Relaxed structures: InAl3Sb4

A uniaxial stress strained InAl3Sb4 along [100]. Positive strain is tensile. Indices refer to the conventional cell of the ordered crystal (Pmm2). On the cubic axes of the simpler crystal in which Al and In aren't told apart, [100] is of the type <110>. The atoms and the rest of the lattice relaxed, so that the only stress is the imposed one.

InAl3Sb4 (Pmm2), relaxed in vdW-DF2 (VASP):
{"group": "Pmm2", "cell": {"a": 4.576, "b": 9.163, "c": 6.466}, "sites": [["Al", "1c", 0.5, 0, 0.4988], ["Al", "2g", 0, 0.2429, 0.9999], ["In", "1d", 0.5, 0.5, 0.5002], ["Sb", "1a", 0, 0, 0.7424], ["Sb", "1b", 0, 0.5, 0.7773], ["Sb", "2h", 0.5, 0.2379, 0.2408]]}

InAl3Sb4 (Pmm2), relaxed in r2SCAN+D4 (our DFT code):
{"group": "Pmm2", "cell": {"a": 4.417, "b": 8.839, "c": 6.238}, "sites": [["Al", "1c", 0.5, 0, 0.4998], ["Al", "2g", 0, 0.2437, 0.9999], ["In", "1d", 0.5, 0.5, 0.4995], ["Sb", "1a", 0, 0, 0.7435], ["Sb", "1b", 0, 0.5, 0.7743], ["Sb", "2h", 0.5, 0.2392, 0.2416]]}

InAl3Sb4 (Pmm2), relaxed in PBEsol+D3 (SIESTA):
{"group": "Pmm2", "cell": {"a": 4.41, "b": 8.822, "c": 6.219}, "sites": [["Al", "1c", 0.5, 0, 0.5001], ["Al", "2g", 0, 0.2436, 0.9999], ["In", "1d", 0.5, 0.5, 0.4994], ["Sb", "1a", 0, 0, 0.7433], ["Sb", "1b", 0, 0.5, 0.774], ["Sb", "2h", 0.5, 0.2395, 0.2417]]}

InAl3Sb4 (Pmm2), -1.6% uniaxial strain along [100], relaxed in r2SCAN (our DFT code):
{"group": "Pmm2", "cell": {"a": 4.361, "b": 8.874, "c": 6.307}, "sites": [["Al", "1c", 0.5, 0, 0.4987], ["Al", "2g", 0, 0.2438, 0.9987], ["In", "1d", 0.5, 0.5, 0.498], ["Sb", "1a", 0, 0, 0.7448], ["Sb", "1b", 0, 0.5, 0.7753], ["Sb", "2h", 0.5, 0.2392, 0.2429]]}

InAl3Sb4 (Pmm2), -1.6% uniaxial strain along [100], relaxed in PBEsol (our DFT code):
{"group": "Pmm2", "cell": {"a": 4.347, "b": 8.843, "c": 6.278}, "sites": [["Al", "1c", 0.5, 0, 0.4988], ["Al", "2g", 0, 0.2439, 0.9986], ["In", "1d", 0.5, 0.5, 0.4979], ["Sb", "1a", 0, 0, 0.745], ["Sb", "1b", 0, 0.5, 0.7747], ["Sb", "2h", 0.5, 0.2395, 0.2432]]}

InAl3Sb4 (Pmm2), -1.6% uniaxial strain along [100], relaxed in LDA (VASP):
{"group": "Pmm2", "cell": {"a": 4.325, "b": 8.794, "c": 6.243}, "sites": [["Al", "1c", 0.5, 0, 0.4989], ["Al", "2g", 0, 0.2444, 0.9986], ["In", "1d", 0.5, 0.5, 0.4978], ["Sb", "1a", 0, 0, 0.7455], ["Sb", "1b", 0, 0.5, 0.7731], ["Sb", "2h", 0.5, 0.2402, 0.2437]]}

InAl3Sb4 (Pmm2), -1.6% uniaxial strain along [100], relaxed in vdW-DF2 (VASP):
{"group": "Pmm2", "cell": {"a": 4.502, "b": 9.169, "c": 6.512}, "sites": [["Al", "1c", 0.5, 0, 0.4981], ["Al", "2g", 0, 0.2429, 0.9989], ["In", "1d", 0.5, 0.5, 0.4985], ["Sb", "1a", 0, 0, 0.7435], ["Sb", "1b", 0, 0.5, 0.7783], ["Sb", "2h", 0.5, 0.2377, 0.2419]]}

InAl3Sb4 (Pmm2), -1.6% uniaxial strain along [100], relaxed in PBEsol+D3 (SIESTA):
{"group": "Pmm2", "cell": {"a": 4.34, "b": 8.827, "c": 6.27}, "sites": [["Al", "1c", 0.5, 0, 0.499], ["Al", "2g", 0, 0.2437, 0.9986], ["In", "1d", 0.5, 0.5, 0.4976], ["Sb", "1a", 0, 0, 0.7449], ["Sb", "1b", 0, 0.5, 0.7751], ["Sb", "2h", 0.5, 0.2394, 0.2432]]}

InAl3Sb4 (Pmm2), -0.8% uniaxial strain along [100], relaxed in r2SCAN (our DFT code):
{"group": "Pmm2", "cell": {"a": 4.397, "b": 8.872, "c": 6.284}, "sites": [["Al", "1c", 0.5, 0, 0.4991], ["Al", "2g", 0, 0.2438, 0.9993], ["In", "1d", 0.5, 0.5, 0.4988], ["Sb", "1a", 0, 0, 0.7441], ["Sb", "1b", 0, 0.5, 0.7747], ["Sb", "2h", 0.5, 0.2392, 0.2423]]}

InAl3Sb4 (Pmm2), -0.8% uniaxial strain along [100], relaxed in PBEsol (our DFT code):
{"group": "Pmm2", "cell": {"a": 4.383, "b": 8.84, "c": 6.254}, "sites": [["Al", "1c", 0.5, 0, 0.4993], ["Al", "2g", 0, 0.2438, 0.9993], ["In", "1d", 0.5, 0.5, 0.4987], ["Sb", "1a", 0, 0, 0.7443], ["Sb", "1b", 0, 0.5, 0.7741], ["Sb", "2h", 0.5, 0.2395, 0.2424]]}

InAl3Sb4 (Pmm2), -0.8% uniaxial strain along [100], relaxed in LDA (VASP):
{"group": "Pmm2", "cell": {"a": 4.36, "b": 8.791, "c": 6.219}, "sites": [["Al", "1c", 0.5, 0, 0.4995], ["Al", "2g", 0, 0.2443, 0.9993], ["In", "1d", 0.5, 0.5, 0.4987], ["Sb", "1a", 0, 0, 0.7448], ["Sb", "1b", 0, 0.5, 0.7725], ["Sb", "2h", 0.5, 0.2402, 0.243]]}

InAl3Sb4 (Pmm2), -0.8% uniaxial strain along [100], relaxed in vdW-DF2 (VASP):
{"group": "Pmm2", "cell": {"a": 4.539, "b": 9.166, "c": 6.489}, "sites": [["Al", "1c", 0.5, 0, 0.4985], ["Al", "2g", 0, 0.2429, 0.9994], ["In", "1d", 0.5, 0.5, 0.4994], ["Sb", "1a", 0, 0, 0.7429], ["Sb", "1b", 0, 0.5, 0.7778], ["Sb", "2h", 0.5, 0.2378, 0.2413]]}

InAl3Sb4 (Pmm2), -0.8% uniaxial strain along [100], relaxed in PBEsol+D3 (SIESTA):
{"group": "Pmm2", "cell": {"a": 4.375, "b": 8.825, "c": 6.245}, "sites": [["Al", "1c", 0.5, 0, 0.4995], ["Al", "2g", 0, 0.2437, 0.9992], ["In", "1d", 0.5, 0.5, 0.4985], ["Sb", "1a", 0, 0, 0.7441], ["Sb", "1b", 0, 0.5, 0.7745], ["Sb", "2h", 0.5, 0.2395, 0.2424]]}

InAl3Sb4 (Pmm2), +0.8% uniaxial strain along [100], relaxed in r2SCAN (our DFT code):
{"group": "Pmm2", "cell": {"a": 4.468, "b": 8.868, "c": 6.237}, "sites": [["Al", "1c", 0.5, 0, 0.5001], ["Al", "2g", 0, 0.2437, 0.0005], ["In", "1d", 0.5, 0.5, 0.5005], ["Sb", "1a", 0, 0, 0.7428], ["Sb", "1b", 0, 0.5, 0.7737], ["Sb", "2h", 0.5, 0.2393, 0.241]]}

InAl3Sb4 (Pmm2), +0.8% uniaxial strain along [100], relaxed in PBEsol (our DFT code):
{"group": "Pmm2", "cell": {"a": 4.453, "b": 8.835, "c": 6.205}, "sites": [["Al", "1c", 0.5, 0, 0.5004], ["Al", "2g", 0, 0.2437, 0.0006], ["In", "1d", 0.5, 0.5, 0.5005], ["Sb", "1a", 0, 0, 0.7429], ["Sb", "1b", 0, 0.5, 0.7731], ["Sb", "2h", 0.5, 0.2396, 0.241]]}

InAl3Sb4 (Pmm2), +0.8% uniaxial strain along [100], relaxed in LDA (VASP):
{"group": "Pmm2", "cell": {"a": 4.43, "b": 8.786, "c": 6.168}, "sites": [["Al", "1c", 0.5, 0, 0.5006], ["Al", "2g", 0, 0.2442, 0.0006], ["In", "1d", 0.5, 0.5, 0.5004], ["Sb", "1a", 0, 0, 0.7433], ["Sb", "1b", 0, 0.5, 0.7714], ["Sb", "2h", 0.5, 0.2403, 0.2415]]}

InAl3Sb4 (Pmm2), +0.8% uniaxial strain along [100], relaxed in vdW-DF2 (VASP):
{"group": "Pmm2", "cell": {"a": 4.612, "b": 9.161, "c": 6.444}, "sites": [["Al", "1c", 0.5, 0, 0.4992], ["Al", "2g", 0, 0.2429, 0.0004], ["In", "1d", 0.5, 0.5, 0.5009], ["Sb", "1a", 0, 0, 0.7419], ["Sb", "1b", 0, 0.5, 0.7769], ["Sb", "2h", 0.5, 0.2379, 0.2402]]}

InAl3Sb4 (Pmm2), +0.8% uniaxial strain along [100], relaxed in PBEsol+D3 (SIESTA):
{"group": "Pmm2", "cell": {"a": 4.445, "b": 8.82, "c": 6.193}, "sites": [["Al", "1c", 0.5, 0, 0.5006], ["Al", "2g", 0, 0.2436, 0.0006], ["In", "1d", 0.5, 0.5, 0.5003], ["Sb", "1a", 0, 0, 0.7426], ["Sb", "1b", 0, 0.5, 0.7734], ["Sb", "2h", 0.5, 0.2396, 0.2409]]}

InAl3Sb4 (Pmm2), +1.6% uniaxial strain along [100], relaxed in r2SCAN (our DFT code):
{"group": "Pmm2", "cell": {"a": 4.503, "b": 8.866, "c": 6.213}, "sites": [["Al", "1c", 0.5, 0, 0.5005], ["Al", "2g", 0, 0.2437, 0.0011], ["In", "1d", 0.5, 0.5, 0.5014], ["Sb", "1a", 0, 0, 0.7422], ["Sb", "1b", 0, 0.5, 0.7732], ["Sb", "2h", 0.5, 0.2394, 0.2403]]}

InAl3Sb4 (Pmm2), +1.6% uniaxial strain along [100], relaxed in PBEsol (our DFT code):
{"group": "Pmm2", "cell": {"a": 4.489, "b": 8.833, "c": 6.179}, "sites": [["Al", "1c", 0.5, 0, 0.5009], ["Al", "2g", 0, 0.2437, 0.0012], ["In", "1d", 0.5, 0.5, 0.5014], ["Sb", "1a", 0, 0, 0.7422], ["Sb", "1b", 0, 0.5, 0.7726], ["Sb", "2h", 0.5, 0.2396, 0.2403]]}

InAl3Sb4 (Pmm2), +1.6% uniaxial strain along [100], relaxed in LDA (VASP):
{"group": "Pmm2", "cell": {"a": 4.465, "b": 8.784, "c": 6.143}, "sites": [["Al", "1c", 0.5, 0, 0.5011], ["Al", "2g", 0, 0.2442, 0.0012], ["In", "1d", 0.5, 0.5, 0.5013], ["Sb", "1a", 0, 0, 0.7426], ["Sb", "1b", 0, 0.5, 0.7709], ["Sb", "2h", 0.5, 0.2403, 0.2408]]}

InAl3Sb4 (Pmm2), +1.6% uniaxial strain along [100], relaxed in vdW-DF2 (VASP):
{"group": "Pmm2", "cell": {"a": 4.649, "b": 9.161, "c": 6.423}, "sites": [["Al", "1c", 0.5, 0, 0.4996], ["Al", "2g", 0, 0.2429, 0.0008], ["In", "1d", 0.5, 0.5, 0.5016], ["Sb", "1a", 0, 0, 0.7414], ["Sb", "1b", 0, 0.5, 0.7763], ["Sb", "2h", 0.5, 0.2379, 0.2397]]}

InAl3Sb4 (Pmm2), +1.6% uniaxial strain along [100], relaxed in r2SCAN+D4 (our DFT code):
{"group": "Pmm2", "cell": {"a": 4.487, "b": 8.835, "c": 6.189}, "sites": [["Al", "1c", 0.5, 0, 0.5008], ["Al", "2g", 0, 0.2436, 0.0011], ["In", "1d", 0.5, 0.5, 0.5012], ["Sb", "1a", 0, 0, 0.7421], ["Sb", "1b", 0, 0.5, 0.7732], ["Sb", "2h", 0.5, 0.2393, 0.2402]]}

InAl3Sb4 (Pmm2), +1.6% uniaxial strain along [100], relaxed in PBEsol+D3 (SIESTA):
{"group": "Pmm2", "cell": {"a": 4.481, "b": 8.819, "c": 6.166}, "sites": [["Al", "1c", 0.5, 0, 0.5011], ["Al", "2g", 0, 0.2435, 0.0012], ["In", "1d", 0.5, 0.5, 0.5013], ["Sb", "1a", 0, 0, 0.7418], ["Sb", "1b", 0, 0.5, 0.7729], ["Sb", "2h", 0.5, 0.2396, 0.2402]]}

InAl3Sb4 (Pmm2), +1.6% uniaxial strain along [100], other dimensions held, relaxed in r2SCAN (our DFT code):
{"group": "Pmm2", "cell": {"a": 4.503, "b": 8.87, "c": 6.261}, "sites": [["Al", "1c", 0.5, 0, 0.5003], ["Al", "2g", 0, 0.2437, 0.001], ["In", "1d", 0.5, 0.5, 0.5014], ["Sb", "1a", 0, 0, 0.7423], ["Sb", "1b", 0, 0.5, 0.773], ["Sb", "2h", 0.5, 0.2394, 0.2405]]}

InAl3Sb4 (Pmm2), +1.6% uniaxial strain along [100], other dimensions held, relaxed in PBEsol (our DFT code):
{"group": "Pmm2", "cell": {"a": 4.489, "b": 8.837, "c": 6.23}, "sites": [["Al", "1c", 0.5, 0, 0.5007], ["Al", "2g", 0, 0.2437, 0.0011], ["In", "1d", 0.5, 0.5, 0.5014], ["Sb", "1a", 0, 0, 0.7423], ["Sb", "1b", 0, 0.5, 0.7724], ["Sb", "2h", 0.5, 0.2397, 0.2405]]}

InAl3Sb4 (Pmm2), +1.6% uniaxial strain along [100], other dimensions held, relaxed in LDA (VASP):
{"group": "Pmm2", "cell": {"a": 4.465, "b": 8.789, "c": 6.194}, "sites": [["Al", "1c", 0.5, 0, 0.5009], ["Al", "2g", 0, 0.2442, 0.0012], ["In", "1d", 0.5, 0.5, 0.5013], ["Sb", "1a", 0, 0, 0.7428], ["Sb", "1b", 0, 0.5, 0.7707], ["Sb", "2h", 0.5, 0.2403, 0.241]]}

InAl3Sb4 (Pmm2), +1.6% uniaxial strain along [100], other dimensions held, relaxed in vdW-DF2 (VASP):
{"group": "Pmm2", "cell": {"a": 4.649, "b": 9.161, "c": 6.464}, "sites": [["Al", "1c", 0.5, 0, 0.4996], ["Al", "2g", 0, 0.2428, 0.0009], ["In", "1d", 0.5, 0.5, 0.5018], ["Sb", "1a", 0, 0, 0.7413], ["Sb", "1b", 0, 0.5, 0.7762], ["Sb", "2h", 0.5, 0.2379, 0.2397]]}

InAl3Sb4 (Pmm2), +1.6% uniaxial strain along [100], other dimensions held, relaxed in PBEsol+D3 (SIESTA):
{"group": "Pmm2", "cell": {"a": 4.481, "b": 8.823, "c": 6.219}, "sites": [["Al", "1c", 0.5, 0, 0.5009], ["Al", "2g", 0, 0.2435, 0.0012], ["In", "1d", 0.5, 0.5, 0.5012], ["Sb", "1a", 0, 0, 0.742], ["Sb", "1b", 0, 0.5, 0.7727], ["Sb", "2h", 0.5, 0.2396, 0.2404]]}
